Relaxed structures: PtAl2

In PtAl2, every Al atom was replaced by Cu, Ga, Ag or In. Each began in the structure of PtAl2, and the atoms and the lattice relaxed within its symmetry.

PtAg2 (Fm-3m), relaxed in r2SCAN:
{"group": "Fm-3m", "cell": {"a": 6.211}, "sites": [["Ag", "8c", 0.25, 0.25, 0.25], ["Pt", "4a", 0, 0, 0]]}

PtGa2 (Fm-3m), held on the lattice of PtAl2, relaxed in r2SCAN:
{"group": "Fm-3m", "cell": {"a": 5.904}, "sites": [["Ga", "8c", 0.25, 0.25, 0.25], ["Pt", "4a", 0, 0, 0]]}
